Relaxed structures: Ge15Si

In Ge15Si, one Ge atom in 30 (site 4 of 5) was replaced by Al or Ga. All runs used one cell of 32 atoms, in which the atoms and the lattice relaxed.

Ge15Si (Fmm2), relaxed in r2SCAN (VASP):
{"group": "Fmm2", "cell": {"a": 8.01, "b": 8.011, "c": 22.564}, "sites": [["Ge", "4a", 0, 0, 0.2506], ["Ge", "4a", 0, 0, 0.7494], ["Ge", "4a", 0, 0, 0], ["Ge", "8b", 0.25, 0.25, 0.1244], ["Ge", "8b", 0.25, 0.25, 0.3756], ["Ge", "8c", 0, 0.2463, 0.4385], ["Ge", "8c", 0, 0.2486, 0.1872], ["Ge", "8d", 0.2464, 0, 0.5615], ["Ge", "8d", 0.2486, 0, 0.8128], ["Si", "4a", 0, 0, 0.5]]}

Ge15Si (Fmm2), relaxed in PBEsol (GPAW):
{"group": "Fmm2", "cell": {"a": 8.031, "b": 8.033, "c": 22.585}, "sites": [["Ge", "4a", 0, 0, 0.2507], ["Ge", "4a", 0, 0, 0.7493], ["Ge", "4a", 0, 0, 0], ["Ge", "8b", 0.25, 0.25, 0.1244], ["Ge", "8b", 0.25, 0.25, 0.3756], ["Ge", "8c", 0, 0.2464, 0.4385], ["Ge", "8c", 0, 0.2485, 0.1872], ["Ge", "8d", 0.2464, 0, 0.5615], ["Ge", "8d", 0.2485, 0, 0.8128], ["Si", "4a", 0, 0, 0.5]]}

Al substituting for Ge (site 4 of 5) in Ge15Si (Fmm2), 1 in 30, relaxed in r2SCAN (VASP):
32
Lattice="-5.6484 5.6484 0 -5.6577 -5.6577 0 -2.8289 -2.8289 11.3531" pbc="T T T"
Si -8.482 -2.834 0.029
Al 0 0 -0.001
Ge -7.086 -4.23 1.403
Ge -9.878 -1.437 1.403
Ge -4.214 -1.443 1.386
Ge -7.092 1.434 1.386
Ge -5.668 -2.822 2.82
Ge -8.47 -0.02 2.82
Ge -2.836 0.01 2.82
Ge -5.638 2.813 2.82
Ge -4.247 -4.247 4.241
Ge -1.411 -1.411 4.241
Ge -7.042 -1.393 4.263
Ge -4.264 1.384 4.263
Ge -8.482 -2.834 5.629
Ge -5.658 -5.658 5.68
Ge -2.829 -2.829 5.668
Ge -5.653 -0.005 5.724
Ge -7.088 -4.227 7.082
Ge -9.876 -1.44 7.082
Ge -4.229 -1.429 7.126
Ge -7.077 1.42 7.126
Ge -8.463 -5.653 8.53
Ge -5.662 -2.852 8.53
Ge -11.302 -2.815 8.53
Ge -8.501 -0.014 8.53
Ge -7.056 -7.056 9.961
Ge -9.922 -4.273 9.963
Ge -4.26 -4.26 9.961
Ge -7.042 -1.394 9.963
Si -5.658 -5.658 11.319
Ge -8.482 -2.834 11.35

Al substituting for Ge (site 4 of 5) in Ge15Si (Fmm2), 1 in 30, relaxed in PBEsol (GPAW):
32
Lattice="-5.6634 5.6634 0 -5.6723 -5.6723 0 -2.8362 -2.8362 11.3723" pbc="T T T"
Si -8.504 -2.841 0.029
Ge -7.104 -4.241 1.405
Ge -9.904 -1.441 1.405
Ge -4.225 -1.447 1.389
Ge -7.111 1.438 1.389
Ge -5.683 -2.829 2.824
Ge -8.492 -0.019 2.824
Ge -2.844 0.01 2.824
Ge -5.653 2.82 2.824
Ge -4.258 -4.258 4.247
Ge -1.414 -1.414 4.247
Ge -7.058 -1.395 4.271
Ge -4.278 1.386 4.271
Ge -8.504 -2.841 5.634
Ge -5.672 -5.672 5.69
Ge -2.836 -2.836 5.677
Ge -5.668 -0.004 5.737
Ge -7.108 -4.237 7.092
Ge -9.9 -1.444 7.092
Ge -4.239 -1.433 7.141
Ge -7.097 1.424 7.141
Ge -8.485 -5.666 8.545
Ge -5.678 -2.86 8.545
Ge -11.33 -2.822 8.545
Ge -8.523 -0.015 8.545
Ge -7.074 -7.074 9.977
Ge -9.947 -4.284 9.98
Ge -4.271 -4.271 9.977
Ge -7.061 -1.398 9.98
Si -5.672 -5.672 11.339
Ge -8.504 -2.841 11.37
Al -2.836 -2.836 11.371

Ga substituting for Ge (site 4 of 5) in Ge15Si (Fmm2), 1 in 30, relaxed in r2SCAN (VASP):
32
Lattice="-5.6434 5.6434 0 -5.6524 -5.6524 0 -2.8262 -2.8262 11.3475" pbc="T T T"
Si -8.474 -2.831 0.023
Ge -7.07 -4.235 1.389
Ge -9.878 -1.427 1.389
Ge -4.211 -1.441 1.388
Ge -7.084 1.432 1.388
Ge -5.663 -2.824 2.816
Ge -8.467 -0.019 2.816
Ge -2.828 0.01 2.816
Ge -5.633 2.815 2.816
Ge -4.244 -4.244 4.239
Ge -1.409 -1.409 4.239
Ge -7.039 -1.396 4.257
Ge -4.256 1.387 4.257
Ge -8.474 -2.831 5.634
Ge -5.652 -5.652 5.679
Ge -2.826 -2.826 5.664
Ge -5.648 -0.005 5.713
Ge -7.079 -4.226 7.085
Ge -9.869 -1.436 7.085
Ge -4.226 -1.426 7.12
Ge -7.07 1.417 7.12
Ge -8.457 -5.652 8.529
Ge -11.296 -2.814 8.529
Ge -5.652 -2.848 8.529
Ge -8.491 -0.009 8.529
Ge -7.058 -7.058 9.968
Ge -9.912 -4.269 9.957
Ge -4.247 -4.247 9.968
Ge -7.036 -1.393 9.957
Si -5.652 -5.652 11.32
Ge -8.474 -2.831 11.345
Ga -2.826 -2.826 11.345

Ga substituting for Ge (site 4 of 5) in Ge15Si (Fmm2), 1 in 30, relaxed in PBEsol (GPAW):
32
Lattice="-5.658 5.658 0 -5.6668 -5.6668 0 -2.8334 -2.8334 11.3663" pbc="T T T"
Si -8.496 -2.838 0.024
Ge -7.089 -4.245 1.393
Ge -9.903 -1.431 1.393
Ge -4.222 -1.445 1.39
Ge -7.103 1.436 1.39
Ge -5.677 -2.83 2.82
Ge -8.488 -0.019 2.82
Ge -2.836 0.011 2.82
Ge -5.647 2.822 2.82
Ge -4.255 -4.255 4.245
Ge -1.412 -1.412 4.245
Ge -7.055 -1.397 4.265
Ge -4.27 1.388 4.265
Ge -8.496 -2.838 5.638
Ge -5.667 -5.667 5.689
Ge -2.833 -2.833 5.673
Ge -5.662 -0.004 5.727
Ge -7.099 -4.235 7.094
Ge -9.893 -1.441 7.094
Ge -4.236 -1.431 7.134
Ge -7.089 1.422 7.134
Ge -8.478 -5.665 8.543
Ge -5.669 -2.856 8.543
Ge -11.323 -2.82 8.543
Ge -8.513 -0.011 8.543
Ge -7.075 -7.075 9.982
Ge -9.937 -4.279 9.974
Ge -4.259 -4.259 9.982
Ge -7.054 -1.397 9.974
Si -5.667 -5.667 11.338
Ge -8.496 -2.838 11.365
Ga -2.833 -2.833 11.364
